Relaxed structures: MgSiP2

In MgSiP2, one Mg atom in 16 was replaced by Co, Mo or Cd. All runs used one cell of 64 atoms, in which the atoms and the lattice relaxed.

Co substituting for Mg in MgSiP2 (I-42d), 1 in 16, spin-polarized, relaxed in HSE06:
{"group": "I-4", "cell": {"a": 11.38, "c": 20.438}, "sites": [["Co", "2d", 0, 0.5, 0.75], ["Mg", "2c", 0, 0.5, 0.25], ["Mg", "4e", 0, 0, 0.2507], ["Mg", "8g", 0.0001, 0.252, 0.8741], ["Mg", "8g", 0.0007, 0.2497, 0.3749], ["Mg", "8g", 0.2492, 0.2504, 0.0003], ["P", "8g", 0.1033, 0.375, 0.0635], ["P", "8g", 0.1034, 0.8736, 0.5627], ["P", "8g", 0.1042, 0.3754, 0.5616], ["P", "8g", 0.1047, 0.8757, 0.0629], ["P", "8g", 0.1179, 0.6399, 0.6907], ["P", "8g", 0.125, 0.1453, 0.1877], ["P", "8g", 0.125, 0.1469, 0.6869], ["P", "8g", 0.1274, 0.6485, 0.188], ["Si", "2a", 0, 0, 0], ["Si", "2b", 0, 0, 0.5], ["Si", "4f", 0, 0.5, 0.0008], ["Si", "8g", 0.0007, 0.2523, 0.6252], ["Si", "8g", 0.0008, 0.7508, 0.1254], ["Si", "8g", 0.2471, 0.7473, 0.7505]]}

Co substituting for Mg in MgSiP2 (I-42d), 1 in 16, spin-polarized, relaxed in PBEsol:
{"group": "I-4", "cell": {"a": 11.352, "c": 20.359}, "sites": [["Co", "2d", 0, 0.5, 0.75], ["Mg", "2c", 0, 0.5, 0.25], ["Mg", "4e", 0, 0, 0.2518], ["Mg", "8g", 0, 0.7454, 0.8728], ["Mg", "8g", 0.0013, 0.2493, 0.3747], ["Mg", "8g", 0.2483, 0.2508, 0.0005], ["P", "8g", 0.1033, 0.3748, 0.0647], ["P", "8g", 0.1035, 0.8725, 0.5628], ["P", "8g", 0.1051, 0.3758, 0.5605], ["P", "8g", 0.1064, 0.8768, 0.0634], ["P", "8g", 0.1106, 0.6336, 0.6939], ["P", "8g", 0.1248, 0.1477, 0.6863], ["P", "8g", 0.1249, 0.1438, 0.188], ["P", "8g", 0.1295, 0.6502, 0.1884], ["Si", "2a", 0, 0, 0], ["Si", "2b", 0, 0, 0.5], ["Si", "4f", 0, 0.5, 0.0018], ["Si", "8g", 0.0009, 0.2547, 0.6251], ["Si", "8g", 0.0016, 0.7518, 0.1259], ["Si", "8g", 0.2442, 0.7448, 0.7508]]}

Co substituting for Mg in MgSiP2 (I-42d), 1 in 16, spin-polarized, relaxed in r2SCAN:
{"group": "I-4", "cell": {"a": 11.368, "c": 20.496}, "sites": [["Co", "2d", 0, 0.5, 0.75], ["Mg", "2c", 0, 0.5, 0.25], ["Mg", "4e", 0, 0, 0.251], ["Mg", "8g", 0, 0.747, 0.8736], ["Mg", "8g", 0.0009, 0.2496, 0.3749], ["Mg", "8g", 0.2489, 0.2505, 0.0004], ["P", "8g", 0.1034, 0.3749, 0.0638], ["P", "8g", 0.1035, 0.8731, 0.5628], ["P", "8g", 0.1046, 0.3755, 0.5612], ["P", "8g", 0.1054, 0.8761, 0.063], ["P", "8g", 0.1152, 0.6373, 0.6919], ["P", "8g", 0.1249, 0.147, 0.6867], ["P", "8g", 0.125, 0.1447, 0.1877], ["P", "8g", 0.1282, 0.649, 0.1881], ["Si", "2a", 0, 0, 0], ["Si", "2b", 0, 0, 0.5], ["Si", "4f", 0, 0.5, 0.0011], ["Si", "8g", 0.0009, 0.2532, 0.6253], ["Si", "8g", 0.001, 0.7512, 0.1256], ["Si", "8g", 0.2461, 0.7464, 0.7506]]}

Mo substituting for Mg in MgSiP2 (I-42d), 1 in 16, relaxed in HSE06:
{"group": "I-4", "cell": {"a": 11.349, "c": 20.6}, "sites": [["Mg", "2c", 0, 0.5, 0.25], ["Mg", "4e", 0, 0, 0.2512], ["Mg", "8g", 0.0006, 0.2497, 0.3747], ["Mg", "8g", 0.0021, 0.7472, 0.8743], ["Mg", "8g", 0.2485, 0.2509, 0.9999], ["Mo", "2d", 0, 0.5, 0.75], ["P", "8g", 0.1032, 0.3746, 0.064], ["P", "8g", 0.1038, 0.8744, 0.5624], ["P", "8g", 0.1046, 0.3748, 0.5602], ["P", "8g", 0.1056, 0.8765, 0.0632], ["P", "8g", 0.1152, 0.6382, 0.6905], ["P", "8g", 0.1245, 0.1473, 0.6866], ["P", "8g", 0.1247, 0.145, 0.1879], ["P", "8g", 0.1279, 0.649, 0.188], ["Si", "2a", 0, 0, 0], ["Si", "2b", 0, 0, 0.5], ["Si", "4f", 0, 0.5, 0.0015], ["Si", "8g", 0.0012, 0.2517, 0.6237], ["Si", "8g", 0.0012, 0.7514, 0.1256], ["Si", "8g", 0.2466, 0.2531, 0.7491]]}

Mo substituting for Mg in MgSiP2 (I-42d), 1 in 16, relaxed in PBEsol:
{"group": "I-4", "cell": {"a": 11.346, "c": 20.528}, "sites": [["Mg", "2c", 0, 0.5, 0.25], ["Mg", "4e", 0, 0, 0.2519], ["Mg", "8g", 0.0007, 0.2496, 0.3745], ["Mg", "8g", 0.003, 0.746, 0.8738], ["Mg", "8g", 0.2478, 0.2514, 0.9998], ["Mo", "2d", 0, 0.5, 0.75], ["P", "8g", 0.1033, 0.3743, 0.0646], ["P", "8g", 0.1042, 0.8744, 0.5624], ["P", "8g", 0.1051, 0.3749, 0.5593], ["P", "8g", 0.1067, 0.8774, 0.0635], ["P", "8g", 0.1128, 0.6365, 0.6912], ["P", "8g", 0.1242, 0.1477, 0.6862], ["P", "8g", 0.1243, 0.1444, 0.1881], ["P", "8g", 0.1285, 0.6494, 0.1883], ["Si", "2a", 0, 0, 0], ["Si", "2b", 0, 0, 0.5], ["Si", "4f", 0, 0.5, 0.0022], ["Si", "8g", 0.0016, 0.2523, 0.623], ["Si", "8g", 0.0018, 0.752, 0.1258], ["Si", "8g", 0.246, 0.2537, 0.7488]]}

Mo substituting for Mg in MgSiP2 (I-42d), 1 in 16, relaxed in r2SCAN:
{"group": "I-4", "cell": {"a": 11.35, "c": 20.66}, "sites": [["Mg", "2c", 0, 0.5, 0.25], ["Mg", "4e", 0, 0, 0.2513], ["Mg", "8g", 0.0007, 0.2495, 0.3747], ["Mg", "8g", 0.0024, 0.7472, 0.8743], ["Mg", "8g", 0.2484, 0.2511, 0.9999], ["Mo", "2d", 0, 0.5, 0.75], ["P", "8g", 0.1033, 0.3746, 0.0641], ["P", "8g", 0.1039, 0.8743, 0.5624], ["P", "8g", 0.1049, 0.3749, 0.56], ["P", "8g", 0.1059, 0.8766, 0.0632], ["P", "8g", 0.1149, 0.6372, 0.6906], ["P", "8g", 0.1244, 0.1472, 0.6865], ["P", "8g", 0.1245, 0.1448, 0.1879], ["P", "8g", 0.1281, 0.649, 0.188], ["Si", "2a", 0, 0, 0], ["Si", "2b", 0, 0, 0.5], ["Si", "4f", 0, 0.5, 0.0017], ["Si", "8g", 0.0014, 0.2519, 0.6235], ["Si", "8g", 0.0014, 0.7515, 0.1256], ["Si", "8g", 0.2466, 0.253, 0.7489]]}

Cd substituting for Mg in MgSiP2 (I-42d), 1 in 16, relaxed in HSE06:
{"group": "I-4", "cell": {"a": 11.431, "c": 20.4}, "sites": [["Cd", "2d", 0, 0.5, 0.75], ["Mg", "2c", 0, 0.5, 0.25], ["Mg", "4e", 0, 0, 0.2502], ["Mg", "8g", 0.0003, 0.7502, 0.3748], ["Mg", "8g", 0.0011, 0.7505, 0.8758], ["Mg", "8g", 0.2497, 0.7499, 0.5005], ["P", "8g", 0.103, 0.8749, 0.0625], ["P", "8g", 0.1034, 0.8754, 0.5626], ["P", "8g", 0.1036, 0.3747, 0.5619], ["P", "8g", 0.1038, 0.3749, 0.0626], ["P", "8g", 0.1248, 0.1472, 0.6877], ["P", "8g", 0.125, 0.6465, 0.1875], ["P", "8g", 0.125, 0.1463, 0.1877], ["P", "8g", 0.1268, 0.6468, 0.6858], ["Si", "2a", 0, 0, 0], ["Si", "2b", 0, 0, 0.5], ["Si", "4f", 0, 0.5, 0.0004], ["Si", "8g", 0.0002, 0.25, 0.1251], ["Si", "8g", 0.0003, 0.2501, 0.6246], ["Si", "8g", 0.2498, 0.75, 0.7498]]}

Cd substituting for Mg in MgSiP2 (I-42d), 1 in 16, relaxed in PBEsol:
{"group": "I-4", "cell": {"a": 11.45, "c": 20.231}, "sites": [["Cd", "2d", 0, 0.5, 0.75], ["Mg", "2c", 0, 0.5, 0.25], ["Mg", "4e", 0, 0, 0.2505], ["Mg", "8g", 0.0003, 0.7503, 0.3746], ["Mg", "8g", 0.0013, 0.7505, 0.8761], ["Mg", "8g", 0.2495, 0.7497, 0.5007], ["P", "8g", 0.1032, 0.8749, 0.0625], ["P", "8g", 0.1035, 0.8753, 0.5628], ["P", "8g", 0.1039, 0.3747, 0.5615], ["P", "8g", 0.104, 0.3749, 0.0629], ["P", "8g", 0.1248, 0.1473, 0.6876], ["P", "8g", 0.1251, 0.1458, 0.1879], ["P", "8g", 0.1253, 0.6467, 0.1876], ["P", "8g", 0.1261, 0.6453, 0.6858], ["Si", "2a", 0, 0, 0], ["Si", "2b", 0, 0, 0.5], ["Si", "4f", 0, 0.5, 0.0006], ["Si", "8g", 0.0003, 0.2498, 0.1253], ["Si", "8g", 0.0004, 0.2506, 0.6245], ["Si", "8g", 0.2491, 0.7495, 0.7497]]}

Cd substituting for Mg in MgSiP2 (I-42d), 1 in 16, relaxed in r2SCAN:
{"group": "I-4", "cell": {"a": 11.439, "c": 20.428}, "sites": [["Cd", "2d", 0, 0.5, 0.75], ["Mg", "2c", 0, 0.5, 0.25], ["Mg", "4e", 0, 0, 0.2502], ["Mg", "8g", 0.0003, 0.7502, 0.3748], ["Mg", "8g", 0.0011, 0.7504, 0.8757], ["Mg", "8g", 0.2497, 0.7499, 0.5005], ["P", "8g", 0.1032, 0.875, 0.0625], ["P", "8g", 0.1035, 0.8753, 0.5626], ["P", "8g", 0.1037, 0.3747, 0.5619], ["P", "8g", 0.1039, 0.3749, 0.0626], ["P", "8g", 0.1248, 0.147, 0.6877], ["P", "8g", 0.125, 0.1462, 0.1877], ["P", "8g", 0.125, 0.6463, 0.1875], ["P", "8g", 0.1268, 0.6466, 0.6858], ["Si", "2a", 0, 0, 0], ["Si", "2b", 0, 0, 0.5], ["Si", "4f", 0, 0.5, 0.0003], ["Si", "8g", 0.0002, 0.25, 0.1251], ["Si", "8g", 0.0003, 0.2501, 0.6246], ["Si", "8g", 0.2498, 0.7501, 0.7498]]}
